Ni6CuAgIn4 (I4/mmm)

This crystal was modelled from Ni3CuAl2 (P4/mmm) by replacing 50% of the Cu by Ag in an ordered pattern, then replacing Al by In.

How was it computed?
Structure relaxed by r2SCAN in our DFT code. Relaxed separately: the hybrid HSE06 (our DFT code), PBEsol (our DFT code) and the machine-learned potential PET-OMat-S.

Computing times, on virtual CPUs of a shared AMD EPYC server
Method | k-points | One run
r2SCAN (our DFT code) | 8×8×8 | 2 min on 1 CPU
PBEsol (our DFT code) | 8×8×8 | 1.7 min on 1 CPU
r2SCAN (our DFT code, second run) | 8×8×8 | 1.8 min on 4 CPUs
HSEsol (our DFT code) | 8×8×8 | 67 s on 16 CPUs
HSE06 (our DFT code) | 8×8×8 | 72 s on 16 CPUs
PET-OMat-S | n/a | under 1 s on 1 CPU
One run is the wall time to compute the 12-atom cell from scratch, at fixed geometry with those k-points, plus any analysis of its bands, orbitals and charges, which differs between methods.

r2SCAN: This metal's shear constants change too much with the k-mesh or smearing to give. The properties listed below are for a state with no moment on Ni. HSE06 tends to make a metal's bands too wide and its moments too large, so a GGA is often nearer to measurement. The density of states is a broadened average over interpolated bands, and can be 20% or more from the value at the Fermi level itself.

What does the calculation predict?
Property | r2SCAN | HSE06 | PBEsol | PET-OMat-S
Formation energy (eV/atom) | −0.002 | −0.052 | −0.031 | −0.012
Volume per atom (Å³) | 14.17 | 14.28 | 13.97 | 14.62
Bulk modulus (GPa) | 145 | n/a | 149 | 126
Density of states within 0.4 eV of E_F (states/eV per atom) | 0.53 | 0.34 | 0.55 | n/a
Highest phonon at Γ (cm⁻¹) | n/a | n/a | 236 | 221

It has no band gap in r2SCAN, and the states at the Fermi level are mainly Ni d. It has none in HSEsol or HSE06 either. Local-orbital vdW-DF2 in the program SIESTA disagrees on the volume per atom, giving 16.39 Å³.

What is known of its stability?
At 0 K, PET-OMat-S finds a vibration that is very soft or unstable.

Where are the atoms?
data_Ni6CuAgIn4
_symmetry_space_group_name_H-M 'I4/mmm'
_symmetry_Int_Tables_number 139
_cell_length_a 4.433
_cell_length_b 4.433
_cell_length_c 17.302
_cell_angle_alpha 90
_cell_angle_beta 90
_cell_angle_gamma 90
loop_
_atom_site_label
_atom_site_fract_x
_atom_site_fract_y
_atom_site_fract_z
In1 0 0 0.3372
In2 0 0 0.1593
Ni1 0 0.5 0.25
Ni2 0 0.5 0.0773
Ag1 0 0 0.5
Cu1 0 0 0